Crystal record: NaAsF4 (Pmn21)

NaAsF4 was modelled from AgSbF4 (Pmn21; itself made from CaH2 by substitution) by replacing Sb by Bi, then replacing Bi by As, then replacing Ag by Na.

Method
The geometry is from PBEsol (VASP, 520 eV cutoff) under symmetry constraints. Single-point runs followed with r2SCAN (VASP).

Computing times, on virtual CPUs of a shared Intel Xeon server
Method | k-points | One run
PBEsol (VASP) | 9×5×4 | 5.1 min on 1 CPU
r2SCAN (VASP) | 9×5×4 | 6.7 min on 2 CPUs
One run is the wall time to compute the 12-atom cell from scratch, at fixed geometry with those k-points, plus any analysis of its bands, orbitals and charges, which differs between methods.

A machine-learned potential finds that this structure, once disturbed, distorts and gains at least 136 meV per atom.

Structure
data_NaAsF4
_symmetry_space_group_name_H-M 'Pmn21'
_symmetry_Int_Tables_number 31
_cell_length_a 3.498
_cell_length_b 5.657
_cell_length_c 7.365
_cell_angle_alpha 90
_cell_angle_beta 90
_cell_angle_gamma 90
loop_
_atom_site_label
_atom_site_fract_x
_atom_site_fract_y
_atom_site_fract_z
F1 0 0.7088 0.3696
F2 0 0.2416 0.1621
F3 0 0.168 0.5707
F4 0 0.5818 0.9452
Na1 0 0.9929 0.8784
As1 0 0.516 0.5739

As has 6 F at 1.86 to 2.32 Å.

Properties
Property | Method and value
Band gap (eV) | PBEsol gives 3.85, r2SCAN gives 4.33
Formation energy (eV/atom) | PBEsol gives −2.236
Volume per atom (Å³) | PBEsol gives 12.14
Harmonic-mean electron mass (m_e) | PBEsol gives 1.125, r2SCAN gives 1.158

In PBEsol the gap is indirect; the valence edge is mainly F p and As s; the conduction edge is mainly As p and F p. The machine-learned potential PET-MAD-S 1.6 has no result, as it relaxes the parent to another structure.